Relaxed structures from a DFT study of As on O's site in Al2O3 (R-3c)

They can include metastable forms, forms that only their symmetry keeps from distorting, and reference structures, such as a clean host or a free molecule. Many lattices were held, and may come from another functional.

A supercell with the defect (32 Al, 1 As and 47 O atoms, charge -1), relaxed in r2SCAN:
80
Lattice="-4.7539 -8.2341 0 -9.5079 0 0 -4.7539 -2.7447 -8.6536" pbc="T T T"
Al -7.139 -4.105 -8.45
Al -14.234 -8.213 -8.428
Al -9.516 -8.19 -8.434
Al -11.894 -4.085 -8.373
O -8.605 -9.534 -7.701
O -13.589 -4.255 -7.655
O -11.05 -2.57 -7.692
O -13.328 -9.591 -7.586
O -11.163 -8.326 -7.596
O -15.88 -8.234 -7.612
O -13.523 -6.747 -7.567
O -8.779 -6.714 -7.585
O -6.217 -5.462 -7.6
O -8.77 -4.22 -7.585
O -6.435 -2.617 -7.609
O -10.971 -5.465 -7.538
Al -4.809 -2.667 -6.842
Al -11.883 -6.872 -6.721
Al -7.125 -6.756 -6.736
Al -9.485 -2.75 -6.737
Al -11.914 -9.599 -6.252
Al -16.438 -9.334 -6.328
Al -9.483 -5.514 -6.256
Al -14.235 -5.436 -6.232
O -14.843 -9.66 -5.455
O -10.33 -9.662 -5.428
O -12.606 -8.144 -5.401
O -7.845 -8 -5.448
O -10.407 -6.881 -5.405
O -15.161 -6.842 -5.411
O -12.598 -5.725 -5.369
O -7.851 -5.582 -5.416
O -10.09 -4.066 -5.361
O -5.577 -4.063 -5.389
As -12.644 -2.744 -5.407
O -8.033 -2.745 -5.408
Al -9.481 -8.288 -4.584
Al -14.238 -8.21 -4.56
Al -7.16 -4.125 -4.565
Al -11.684 -4.39 -4.491
Al -11.879 -6.967 -4.081
Al -7.129 -6.851 -4.095
Al -9.485 -2.739 -4.079
Al -4.81 -2.821 -3.974
O -6.218 -8.257 -3.279
O -10.972 -8.261 -3.217
O -13.533 -7.007 -3.231
O -8.768 -6.973 -3.25
O -11.128 -5.487 -3.204
O -6.41 -5.394 -3.221
O -8.574 -4.131 -3.231
O -6.435 -2.869 -3.208
O -8.771 -1.266 -3.231
O -4.083 -1.232 -3.162
O -3.851 -4.189 -3.116
O -11.048 -2.916 -3.123
Al -9.48 -5.509 -2.389
Al -4.762 -5.533 -2.383
Al -7.139 -1.383 -2.366
Al -2.386 -1.403 -2.443
Al -14.275 -8.255 -1.929
Al -9.514 -8.234 -1.911
Al -11.898 -4.113 -1.891
Al -7.133 -4.12 -1.915
O -12.624 -8.356 -1.087
O -7.86 -8.334 -1.084
O -5.502 -6.757 -1.114
O -10.225 -6.738 -1.091
O -12.795 -5.489 -1.081
O -8.046 -5.489 -1.081
O -10.223 -4.243 -1.072
O -7.861 -2.646 -1.079
O -3.117 -2.624 -1.076
O -10.445 -1.363 -1.092
O -5.691 -1.381 -1.069
O -5.501 -4.222 -1.049
Al -11.898 -6.865 -0.273
Al -9.513 -2.744 -0.251
Al -7.132 -6.858 -0.248
Al -4.766 -2.723 -0.234

A supercell with the defect (64 Al, 1 As and 95 O atoms, charge -1), relaxed in r2SCAN:
160
Lattice="9.5079 -5.4894 -4.3268 0 10.9788 -4.3268 9.5079 5.4894 4.3268" pbc="T T T"
Al 9.449 5.583 -6.851
Al 12.099 7.126 -6.332
Al 9.508 2.795 -6.231
Al 7.078 6.882 -6.25
O 13.695 6.81 -5.456
O 8.58 1.376 -5.407
O 11.163 2.51 -5.37
O 8.664 4.165 -5.379
O 6.177 5.489 -5.408
As 11.117 5.489 -5.408
O 4.013 6.754 -5.397
O 8.664 6.813 -5.438
O 6.369 8.366 -5.42
O 11.163 8.468 -5.446
O 8.58 9.603 -5.41
Al 9.493 0.011 -4.572
Al 7.078 4.097 -4.567
Al 9.508 8.184 -4.586
Al 4.737 8.252 -4.569
Al 14.304 8.258 -4.553
Al 12.099 3.853 -4.485
Al 9.484 -2.702 -4.132
Al 11.861 1.286 -4.085
Al 7.121 1.37 -4.084
Al 4.743 5.497 -4.09
Al 14.297 5.493 -4.076
Al 2.367 9.648 -4.054
Al 7.141 9.6 -4.095
Al 11.879 9.609 -4.09
Al 16.646 9.6 -4.097
Al 9.449 5.396 -3.966
O 10.409 -4.037 -3.397
O 3.219 11.159 -3.372
O 7.833 -2.835 -3.281
O 10.223 -1.238 -3.26
O 5.656 4.115 -3.253
O 3.102 5.385 -3.25
O 12.802 8.211 -3.264
O 17.544 8.226 -3.254
O 0.665 9.469 -3.328
O 5.498 9.489 -3.254
O 10.237 9.501 -3.252
O 17.323 11.104 -3.282
O 5.476 -1.257 -3.244
O 8.039 0 -3.245
O 12.827 0 -3.245
O 10.223 1.238 -3.23
O 5.476 1.257 -3.246
O 12.641 2.743 -3.191
O 7.833 2.835 -3.209
O 15.209 4.106 -3.227
O 7.815 5.363 -3.208
O 0.729 6.966 -3.238
O 5.483 6.972 -3.246
O 10.173 6.999 -3.162
O 15.006 6.978 -3.236
O 8.036 8.242 -3.236
O 3.294 8.257 -3.226
O 14.991 9.496 -3.244
O 7.866 11.087 -3.249
O 12.61 11.083 -3.24
O 10.429 12.344 -3.226
O 15.164 12.353 -3.237
O 10.409 4.036 -3.093
O 12.727 5.309 -3.118
Al 7.121 -1.37 -2.406
Al 11.861 -1.286 -2.405
Al 4.748 2.743 -2.42
Al 9.484 2.702 -2.358
Al 14.291 2.731 -2.369
Al 11.875 6.82 -2.436
Al 2.371 6.859 -2.4
Al 7.138 6.868 -2.393
Al 16.649 6.868 -2.395
Al 4.789 10.975 -2.414
Al 9.51 10.969 -2.404
Al 14.251 10.97 -2.4
Al 4.747 0.007 -1.923
Al 9.493 -0.011 -1.918
Al 14.278 -0.003 -1.92
Al 2.389 4.117 -1.945
Al 7.127 4.109 -1.911
Al 11.863 4.102 -1.872
Al 16.641 4.122 -1.93
Al 4.796 8.21 -1.937
Al 9.511 8.235 -1.918
Al 14.245 8.215 -1.921
Al 7.145 12.357 -1.922
Al 11.877 12.354 -1.912
O 3.829 -1.371 -1.094
O 13.357 -1.36 -1.077
O 6.399 -0.103 -1.085
O 11.159 -0.065 -1.09
O 15.912 -0.107 -1.087
O 4.023 1.516 -1.116
O 8.777 1.469 -1.068
O 13.551 1.466 -1.06
O 6.213 2.743 -1.082
O 15.721 2.746 -1.081
O 1.46 2.765 -1.14
O 4.043 4.023 -1.103
O 18.285 4.02 -1.096
O 1.651 5.554 -1.073
O 6.404 5.596 -1.076
O 11.153 5.6 -1.062
O 15.907 5.593 -1.078
O 3.849 6.849 -1.086
O 8.585 6.855 -1.066
O 13.337 6.861 -1.069
O 6.429 8.105 -1.08
O 11.162 8.125 -1.078
O 15.877 8.102 -1.07
O 8.789 9.718 -1.081
O 13.521 9.714 -1.093
O 6.263 10.979 -1.082
O 10.966 10.979 -1.082
O 8.789 12.24 -1.083
O 11.162 13.833 -1.085
O 6.429 13.852 -1.083
O 10.968 2.724 -1.023
O 8.757 3.991 -1.041
O 13.531 3.973 -1.047
O 4.188 9.658 -1.034
Al 2.355 1.387 -0.291
Al 16.635 1.38 -0.252
Al 11.877 9.603 -0.251
Al 7.133 1.367 -0.233
Al 11.897 1.372 -0.218
Al 4.77 5.492 -0.243
Al 9.505 5.482 -0.233
Al 14.255 5.482 -0.24
Al 7.145 9.6 -0.241
Al 9.511 13.722 -0.245
Al 4.783 2.759 0.206
Al 7.143 6.86 0.241
Al 11.884 6.864 0.225
Al 9.51 10.988 0.241
Al 9.518 2.741 0.264
Al 14.256 2.746 0.257
O 3.133 2.746 1.028
O 5.701 1.383 1.064
O 7.87 2.63 1.09
O 12.615 2.625 1.098
O 5.498 4.231 1.075
O 10.238 4.229 1.09
O 8.054 5.489 1.082
O 12.8 5.489 1.082
O 5.498 6.747 1.088
O 10.238 6.75 1.074
O 7.87 8.348 1.073
O 12.615 8.353 1.065
O 10.429 9.613 1.063
O 7.866 10.87 1.086
Al 7.143 4.119 1.922
Al 11.884 4.114 1.939
Al 9.518 8.238 1.899
Al 9.505 5.497 2.397
O 8.585 4.124 3.23
O 11.153 5.379 3.226
O 8.757 6.987 3.205

A supercell with the defect (32 Al, 1 As and 47 O atoms, charge -1), relaxed in HSE06:
80
Lattice="-4.7509 -8.2288 0 -9.5018 0 0 -4.7509 -2.7429 -8.6486" pbc="T T T"
Al -14.227 -8.209 -8.422
Al -9.512 -8.184 -8.428
Al -11.888 -4.083 -8.365
Al -7.137 -4.103 -8.446
O -8.602 -9.527 -7.697
O -13.583 -4.254 -7.651
O -11.047 -2.57 -7.685
O -13.322 -9.586 -7.581
O -11.159 -8.322 -7.593
O -15.872 -8.229 -7.606
O -13.517 -6.743 -7.563
O -8.776 -6.709 -7.581
O -6.216 -5.457 -7.596
O -8.766 -4.218 -7.582
O -6.433 -2.616 -7.605
O -10.966 -5.462 -7.533
Al -4.809 -2.664 -6.842
Al -11.878 -6.869 -6.719
Al -7.122 -6.75 -6.732
Al -9.481 -2.75 -6.734
Al -16.427 -9.326 -6.321
Al -9.479 -5.512 -6.253
Al -11.909 -9.593 -6.247
Al -14.228 -5.431 -6.227
O -14.836 -9.655 -5.45
O -10.325 -9.656 -5.427
O -12.6 -8.139 -5.397
O -7.842 -7.994 -5.444
O -10.403 -6.878 -5.402
O -15.154 -6.838 -5.408
O -12.593 -5.724 -5.368
O -7.848 -5.579 -5.413
O -10.084 -4.064 -5.36
O -5.575 -4.062 -5.383
As -12.641 -2.743 -5.403
O -8.031 -2.744 -5.405
Al -9.477 -8.285 -4.583
Al -14.231 -8.204 -4.558
Al -7.158 -4.123 -4.564
Al -11.676 -4.392 -4.492
Al -11.873 -6.966 -4.078
Al -7.128 -6.847 -4.091
Al -9.482 -2.737 -4.076
Al -4.81 -2.822 -3.968
O -6.216 -8.253 -3.278
O -10.967 -8.257 -3.214
O -13.526 -7.004 -3.23
O -8.766 -6.969 -3.248
O -11.123 -5.484 -3.203
O -6.409 -5.391 -3.218
O -8.571 -4.129 -3.23
O -6.433 -2.868 -3.205
O -8.768 -1.266 -3.228
O -4.082 -1.23 -3.159
O -3.851 -4.189 -3.114
O -11.045 -2.914 -3.123
Al -9.477 -5.506 -2.388
Al -4.761 -5.53 -2.382
Al -7.137 -1.383 -2.364
Al -2.386 -1.403 -2.445
Al -14.268 -8.251 -1.927
Al -9.509 -8.229 -1.909
Al -11.894 -4.111 -1.89
Al -7.13 -4.119 -1.912
O -12.619 -8.352 -1.086
O -7.857 -8.329 -1.083
O -5.501 -6.754 -1.115
O -10.221 -6.734 -1.09
O -12.788 -5.486 -1.081
O -8.044 -5.487 -1.081
O -10.22 -4.241 -1.072
O -7.858 -2.645 -1.078
O -3.118 -2.623 -1.076
O -10.441 -1.363 -1.093
O -5.69 -1.38 -1.067
O -5.5 -4.22 -1.047
Al -11.894 -6.862 -0.274
Al -9.509 -2.743 -0.252
Al -7.13 -6.854 -0.249
Al -4.766 -2.721 -0.235

A supercell with the defect (32 Al, 1 As and 47 O atoms, charge -1), relaxed in PBEsol:
80
Lattice="-4.7727 -8.2666 0 -9.5455 0 0 -4.7727 -2.7555 -8.6721" pbc="T T T"
Al -7.17 -4.122 -8.468
Al -14.291 -8.246 -8.443
Al -9.555 -8.224 -8.448
Al -11.944 -4.099 -8.381
O -8.635 -9.571 -7.712
O -13.648 -4.272 -7.67
O -11.096 -2.576 -7.709
O -13.382 -9.63 -7.602
O -11.21 -8.363 -7.612
O -15.947 -8.262 -7.634
O -13.58 -6.771 -7.583
O -8.817 -6.739 -7.602
O -11.015 -5.487 -7.553
O -6.241 -5.481 -7.618
O -8.808 -4.24 -7.602
O -6.466 -2.626 -7.625
Al -4.833 -2.679 -6.856
Al -7.154 -6.78 -6.754
Al -9.526 -2.762 -6.753
Al -11.932 -6.901 -6.738
Al -11.965 -9.638 -6.263
Al -16.507 -9.368 -6.346
Al -9.524 -5.537 -6.267
Al -14.292 -5.455 -6.243
O -14.904 -9.701 -5.467
O -7.879 -8.03 -5.461
O -10.372 -9.707 -5.437
O -12.658 -8.176 -5.413
O -15.225 -6.869 -5.424
O -10.453 -6.911 -5.415
O -12.651 -5.752 -5.38
O -7.884 -5.606 -5.427
O -10.131 -4.081 -5.372
O -5.6 -4.074 -5.402
As -12.692 -2.755 -5.417
O -8.071 -2.756 -5.42
Al -9.519 -8.324 -4.597
Al -14.297 -8.242 -4.573
Al -7.192 -4.141 -4.577
Al -11.734 -4.413 -4.497
Al -11.928 -6.999 -4.086
Al -7.16 -6.878 -4.102
Al -9.527 -2.749 -4.086
Al -4.834 -2.832 -3.983
O -6.243 -8.29 -3.287
O -8.806 -7.004 -3.257
O -11.014 -8.297 -3.222
O -13.589 -7.037 -3.237
O -11.176 -5.514 -3.204
O -6.439 -5.413 -3.228
O -8.609 -4.147 -3.238
O -6.466 -2.883 -3.214
O -8.81 -1.269 -3.238
O -4.104 -1.237 -3.169
O -3.863 -4.208 -3.129
O -11.093 -2.933 -3.129
Al -2.399 -1.412 -2.458
Al -4.783 -5.554 -2.391
Al -9.518 -5.532 -2.397
Al -7.171 -1.389 -2.371
Al -14.334 -8.288 -1.93
Al -9.554 -8.267 -1.91
Al -11.947 -4.131 -1.89
Al -7.163 -4.137 -1.915
O -12.676 -8.391 -1.087
O -7.892 -8.37 -1.088
O -10.265 -6.763 -1.092
O -5.525 -6.783 -1.116
O -12.85 -5.512 -1.084
O -8.08 -5.512 -1.084
O -10.263 -4.263 -1.076
O -5.524 -4.241 -1.053
O -7.892 -2.655 -1.079
O -3.132 -2.634 -1.081
O -10.492 -1.369 -1.096
O -5.719 -1.386 -1.069
Al -11.947 -6.892 -0.279
Al -7.163 -6.886 -0.253
Al -9.553 -2.755 -0.257
Al -4.788 -2.734 -0.238
